Relaxed structures: K2PdS2

In K2PdS2, every S atom was replaced by O or Se. Each began in the structure of K2PdS2, and the atoms and the lattice relaxed within its symmetry.

K2PdS2 (Immm), relaxed in PBEsol (Quantum ESPRESSO):
{"group": "Immm", "cell": {"a": 3.602, "b": 6.993, "c": 9.304}, "sites": [["K", "4j", 0, 0.5, 0.1916], ["Pd", "2a", 0, 0, 0], ["S", "4h", 0, 0.2821, 0.5]]}

K2PdS2 (Immm), relaxed in optB86b-vdW (VASP):
{"group": "Immm", "cell": {"a": 3.624, "b": 7.054, "c": 9.311}, "sites": [["K", "4j", 0, 0.5, 0.1927], ["Pd", "2a", 0, 0, 0], ["S", "4h", 0, 0.2805, 0.5]]}

K2PdS2 (Immm), relaxed in optB88-vdW (CP2K):
{"group": "Immm", "cell": {"a": 3.65, "b": 7.086, "c": 9.322}, "sites": [["K", "4j", 0, 0.5, 0.1927], ["Pd", "2a", 0, 0, 0], ["S", "4h", 0, 0.2786, 0.5]]}

K2PdO2 (Immm), relaxed in PBEsol (Quantum ESPRESSO):
{"group": "Immm", "cell": {"a": 3.129, "b": 5.981, "c": 8.457}, "sites": [["K", "4j", 0, 0.5, 0.176], ["O", "4h", 0, 0.2783, 0.5], ["Pd", "2a", 0, 0, 0]]}

K2PdO2 (Immm), relaxed in optB88-vdW (CP2K):
{"group": "Immm", "cell": {"a": 3.174, "b": 6.052, "c": 8.503}, "sites": [["K", "4j", 0, 0.5, 0.1763], ["O", "4h", 0, 0.2766, 0.5], ["Pd", "2a", 0, 0, 0]]}

K2PdSe2 (Immm), relaxed in PBEsol (Quantum ESPRESSO):
{"group": "Immm", "cell": {"a": 3.755, "b": 7.264, "c": 9.633}, "sites": [["K", "4j", 0, 0.5, 0.1976], ["Pd", "2a", 0, 0, 0], ["Se", "4h", 0, 0.2777, 0.5]]}

K2PdSe2 (Immm), relaxed in optB86b-vdW (VASP):
{"group": "Immm", "cell": {"a": 3.782, "b": 7.337, "c": 9.637}, "sites": [["K", "4j", 0, 0.5, 0.1983], ["Pd", "2a", 0, 0, 0], ["Se", "4h", 0, 0.2759, 0.5]]}

K2PdSe2 (Immm), relaxed in optB88-vdW (CP2K):
{"group": "Immm", "cell": {"a": 3.813, "b": 7.378, "c": 9.648}, "sites": [["K", "4j", 0, 0.5, 0.1987], ["Pd", "2a", 0, 0, 0], ["Se", "4h", 0, 0.274, 0.5]]}

K2PdSe2 (Immm), held on the lattice of K2PdS2, relaxed in PBEsol (Quantum ESPRESSO):
{"group": "Immm", "cell": {"a": 3.602, "b": 6.992, "c": 9.303}, "sites": [["K", "4j", 0, 0.5, 0.2012], ["Pd", "2a", 0, 0, 0], ["Se", "4h", 0, 0.265, 0.5]]}

K2PdSe2 (Immm), held on the lattice of K2PdS2, relaxed in optB88-vdW (CP2K):
{"group": "Immm", "cell": {"a": 3.65, "b": 7.086, "c": 9.322}, "sites": [["K", "4j", 0, 0.5, 0.2024], ["Pd", "2a", 0, 0, 0], ["Se", "4h", 0, 0.2619, 0.5]]}
